Relaxed structures: La8P3NS3

In La8P3NS3, one P atom in 6 was replaced by As, Se or Te. All runs used one cell of 30 atoms, in which the atoms and the lattice relaxed.

As substituting for P in La8P3NS3 (R-3m), 1 in 6, relaxed in r2SCAN:
{"group": "C2/m", "cell": {"a": 14.566, "b": 8.384, "c": 14.411, "beta": 109.55}, "sites": [["As", "2a", 0, 0, 0], ["La", "4i", 0.1257, 0.5, 0.3774], ["La", "4i", 0.1272, 0, 0.8752], ["La", "4i", 0.1367, 0.5, 0.8657], ["La", "4i", 0.1373, 0, 0.3664], ["La", "8j", 0.135, 0.2729, 0.6335], ["La", "8j", 0.1384, 0.229, 0.1369], ["N", "4i", 0.2496, 0.5, 0.7498], ["P", "2d", 0, 0.5, 0.5], ["P", "4e", 0.25, 0.25, 0], ["P", "4f", 0.25, 0.25, 0.5], ["S", "4i", 0.249, 0, 0.7479], ["S", "8j", 0.0004, 0.25, 0.2502]]}

As substituting for P in La8P3NS3 (R-3m), 1 in 6, relaxed in PBEsol:
{"group": "C2/m", "cell": {"a": 14.368, "b": 8.267, "c": 14.219, "beta": 109.52}, "sites": [["As", "2a", 0, 0, 0], ["La", "4i", 0.1254, 0.5, 0.3765], ["La", "4i", 0.1269, 0, 0.8742], ["La", "4i", 0.1368, 0.5, 0.8643], ["La", "4i", 0.1376, 0, 0.3648], ["La", "8j", 0.1357, 0.2738, 0.6348], ["La", "8j", 0.1393, 0.2282, 0.1384], ["N", "4i", 0.2491, 0.5, 0.7494], ["P", "2d", 0, 0.5, 0.5], ["P", "4e", 0.25, 0.25, 0], ["P", "4f", 0.25, 0.25, 0.5], ["S", "4i", 0.2488, 0, 0.7476], ["S", "8j", 0.0004, 0.25, 0.2502]]}

Se substituting for P in La8P3NS3 (R-3m), 1 in 6, relaxed in r2SCAN:
{"group": "C2/m", "cell": {"a": 14.56, "b": 8.366, "c": 14.391, "beta": 109.42}, "sites": [["La", "4i", 0.1258, 0.5, 0.3773], ["La", "4i", 0.1288, 0, 0.8745], ["La", "4i", 0.1362, 0.5, 0.8663], ["La", "4i", 0.1373, 0, 0.3661], ["La", "8j", 0.1349, 0.2729, 0.6339], ["La", "8j", 0.1406, 0.2297, 0.1385], ["N", "4i", 0.2495, 0, 0.2496], ["P", "2d", 0, 0.5, 0.5], ["P", "4e", 0.25, 0.25, 0], ["P", "4f", 0.25, 0.25, 0.5], ["S", "4i", 0.2489, 0, 0.748], ["S", "8j", 0.0005, 0.2495, 0.2493], ["Se", "2a", 0, 0, 0]]}

Se substituting for P in La8P3NS3 (R-3m), 1 in 6, relaxed in PBEsol:
{"group": "C2/m", "cell": {"a": 14.357, "b": 8.25, "c": 14.204, "beta": 109.42}, "sites": [["La", "4i", 0.1255, 0.5, 0.3764], ["La", "4i", 0.128, 0, 0.8737], ["La", "4i", 0.1365, 0.5, 0.8648], ["La", "4i", 0.1375, 0, 0.3646], ["La", "8j", 0.1356, 0.2737, 0.6352], ["La", "8j", 0.1407, 0.229, 0.1394], ["N", "4i", 0.2499, 0.5, 0.7501], ["P", "2d", 0, 0.5, 0.5], ["P", "4e", 0.25, 0.25, 0], ["P", "4f", 0.25, 0.25, 0.5], ["S", "4i", 0.2489, 0, 0.7479], ["S", "8j", 0.0005, 0.2497, 0.2495], ["Se", "2a", 0, 0, 0]]}

Te substituting for P in La8P3NS3 (R-3m), 1 in 6, relaxed in r2SCAN:
{"group": "C2/m", "cell": {"a": 14.678, "b": 8.377, "c": 14.46, "beta": 109.24}, "sites": [["La", "4i", 0.1261, 0.5, 0.3784], ["La", "4i", 0.1322, 0, 0.8704], ["La", "4i", 0.1362, 0.5, 0.8656], ["La", "4i", 0.1382, 0, 0.3667], ["La", "8j", 0.1337, 0.2734, 0.6325], ["La", "8j", 0.1467, 0.2326, 0.1447], ["N", "4i", 0.2476, 0.5, 0.7481], ["P", "2d", 0, 0.5, 0.5], ["P", "4e", 0.25, 0.25, 0], ["P", "4f", 0.25, 0.25, 0.5], ["S", "4i", 0.2465, 0, 0.742], ["S", "8j", 0.0013, 0.2501, 0.2503], ["Te", "2a", 0, 0, 0]]}

Te substituting for P in La8P3NS3 (R-3m), 1 in 6, relaxed in PBEsol:
{"group": "C2/m", "cell": {"a": 14.473, "b": 8.255, "c": 14.274, "beta": 109.2}, "sites": [["La", "4i", 0.1257, 0.5, 0.3775], ["La", "4i", 0.1314, 0, 0.8695], ["La", "4i", 0.1364, 0.5, 0.8641], ["La", "4i", 0.1386, 0, 0.3651], ["La", "8j", 0.1343, 0.2743, 0.6335], ["La", "8j", 0.1468, 0.2323, 0.1456], ["N", "4i", 0.2468, 0.5, 0.7475], ["P", "2d", 0, 0.5, 0.5], ["P", "4e", 0.25, 0.25, 0], ["P", "4f", 0.25, 0.25, 0.5], ["S", "4i", 0.2462, 0, 0.7415], ["S", "8j", 0.0012, 0.25, 0.2503], ["Te", "2a", 0, 0, 0]]}
